Relaxed structures: Mo2AlNi

In Mo2AlNi at 8 GPa, every Mo atom was replaced by Nb or W. Each began in the structure of Mo2AlNi, and the atoms and the lattice relaxed at 8 GPa within its symmetry.

Mo2AlNi (Pmm2), at 8 GPa, relaxed in PBEsol (GPAW):
{"group": "Pmm2", "cell": {"a": 2.654, "b": 4.312, "c": 4.689}, "sites": [["Al", "1c", 0.5, 0, 0.358], ["Mo", "1a", 0, 0, 0.8489], ["Mo", "1b", 0, 0.5, 0.1507], ["Ni", "1d", 0.5, 0.5, 0.6424]]}

Nb2AlNi (Pmm2), at 8 GPa, relaxed in PBEsol (GPAW):
{"group": "Pmm2", "cell": {"a": 2.746, "b": 4.439, "c": 4.754}, "sites": [["Al", "1c", 0.5, 0, 0.3433], ["Nb", "1a", 0, 0, 0.8355], ["Nb", "1b", 0, 0.5, 0.1715], ["Ni", "1d", 0.5, 0.5, 0.6497]]}

W2AlNi (Pmm2), at 8 GPa, relaxed in PBEsol (GPAW):
{"group": "Pmm2", "cell": {"a": 2.695, "b": 4.335, "c": 4.679}, "sites": [["Al", "1c", 0.5, 0, 0.3542], ["Ni", "1d", 0.5, 0.5, 0.6454], ["W", "1a", 0, 0, 0.8448], ["W", "1b", 0, 0.5, 0.1557]]}
